RuFeCoGa (P-42m)

This crystal was built from RuFeCoGa (F-43m) by rearranging the Co and Ru atoms into a pattern of space group P-42m.

Method
Structure relaxed by PBEsol in our DFT code. Also run on that structure: the hybrid HSE06 (our DFT code). Relaxed separately: the machine-learned potential MACE-MPA-0.

Computing times, on virtual CPUs of a shared AMD EPYC server
Method | k-points | One run
PBEsol (our DFT code) | 5×5×5 | 2.2 min on 1 CPU
r2SCAN (VASP) | 5×5×5 | not given
v2-sregTM (VASP) | 5×5×5 | not given
HSE06 (our DFT code) | 5×5×5 | 1.9 min on 16 CPUs
HSE03 (our DFT code) | 5×5×5 | 90 s on 16 CPUs
MACE-MPA-0 | n/a | under 1 s on 1 CPU
PBEsol+DMFT (w2dynamics) | 6×6×6 | not given
One run is the wall time to compute the 16-atom cell from scratch, at fixed geometry with those k-points, plus any analysis of its bands, orbitals and charges, which differs between methods. DMFT's k-points and times are for primitive cells, which can have fewer atoms, and one run covers its bands and all the iterations of its loop.

HSE06 tends to make a metal's bands too wide and its moments too large, so a GGA is often nearer to measurement. The density of states is a broadened average over interpolated bands, and can be 20% or more from the value at the Fermi level itself. The spins were started parallel, and another order may lie lower.

Structure
The crystal is tetragonal (P-42m). Its primitive cell in POSCAR format:
RuFeCoGa
1.0
0 -5.7986 0
-5.7986 0 0
0 0 -5.7897
Fe Co Ru Ga
4 4 4 4
Direct
0.9993 0.9993 0.9931
0.9993 0.5007 0.5069
0.5007 0.9993 0.5069
0.5007 0.5007 0.9931
0.25 0.25 0.25
0.25 0.75 0.75
0.75 0.25 0.75
0.75 0.75 0.75
0.75 0.75 0.25
0.75 0.25 0.25
0.25 0.75 0.25
0.25 0.25 0.75
0.5014 0.5014 0.5081
0.5014 0.9986 0.9919
0.9986 0.5014 0.9919
0.9986 0.9986 0.5081

Stability
At 0 K, PBEsol finds no imaginary vibration at the zone centre. In PBEsol another ordering, of space group P4/nmm, lies 17 meV/atom lower.

Properties
Property | PBEsol | HSE06 | MACE-MPA-0
Formation energy (eV/atom) | −0.158 | n/a | −0.164
Spin moment per atom (μB) | 1.04 | 1.28 | n/a
Volume per atom (Å³) | 12.17 | n/a | 12.83
Bulk modulus (GPa) | 226 | n/a | 204
Density of states within 0.4 eV of E_F (states/eV per atom) | 0.70 | 0.32 | n/a
Shear modulus (GPa) | 98 | n/a | 88

It has no band gap in PBEsol, and the states at the Fermi level are mainly Ru d and Co d. It has none in HSE06 or HSE03 either. Dynamical mean-field theory (PBEsol+DMFT in w2dynamics; U = 7.3 eV and J = 0.88 eV on Co d; U = 6.6 eV and J = 0.82 eV on Fe d; U = 4.7 eV and J = 0.62 eV on Ru d) describes the paramagnet at 600 K. Such results depend on U and J. The paramagnet is a bad metal, in which d electrons of Fe scatter too strongly to form quasiparticles, so it has no mass enhancement. It has unscreened d moments of up to 2.6 μB.